Relaxed structures: AgCrSe2

Biaxial strain was applied to AgCrSe2 in the (0001) plane. Positive strain is tensile. The atoms and the rest of the lattice relaxed, so that the only stress is the imposed one.

AgCrSe2 (R3m), spin-polarized, relaxed in PBE:
{"group": "R3m", "cell": {"a": 3.755, "c": 21.078}, "sites": [["Ag", "3a", 0, 0, 0.8494], ["Cr", "3a", 0, 0, 0.9999], ["Se", "3a", 0, 0, 0.2666], ["Se", "3a", 0, 0, 0.7284]]}

AgCrSe2 (R3m), -0.5% biaxial strain in the (0001) plane, spin-polarized, relaxed in PBE:
{"group": "R3m", "cell": {"a": 3.736, "c": 21.164}, "sites": [["Ag", "3a", 0, 0, 0.8491], ["Cr", "3a", 0, 0, 0.9999], ["Se", "3a", 0, 0, 0.2666], ["Se", "3a", 0, 0, 0.7286]]}

AgCrSe2 (R3m), +0.5% biaxial strain in the (0001) plane, spin-polarized, relaxed in PBE:
{"group": "R3m", "cell": {"a": 3.774, "c": 20.993}, "sites": [["Ag", "3a", 0, 0, 0.1503], ["Cr", "3a", 0, 0, 0.0002], ["Se", "3a", 0, 0, 0.2718], ["Se", "3a", 0, 0, 0.7335]]}

AgCrSe2 (R3m), +1% biaxial strain in the (0001) plane, spin-polarized, relaxed in PBE:
{"group": "R3m", "cell": {"a": 3.792, "c": 20.909}, "sites": [["Ag", "3a", 0, 0, 0.85], ["Cr", "3a", 0, 0, 0.9998], ["Se", "3a", 0, 0, 0.2665], ["Se", "3a", 0, 0, 0.7279]]}

AgCrSe2 (R3m), +1% biaxial strain in the (0001) plane, other dimensions held, spin-polarized, relaxed in PBE:
{"group": "R3m", "cell": {"a": 3.792, "c": 21.078}, "sites": [["Ag", "3a", 0, 0, 0.8497], ["Cr", "3a", 0, 0, 0.9998], ["Se", "3a", 0, 0, 0.2668], ["Se", "3a", 0, 0, 0.728]]}
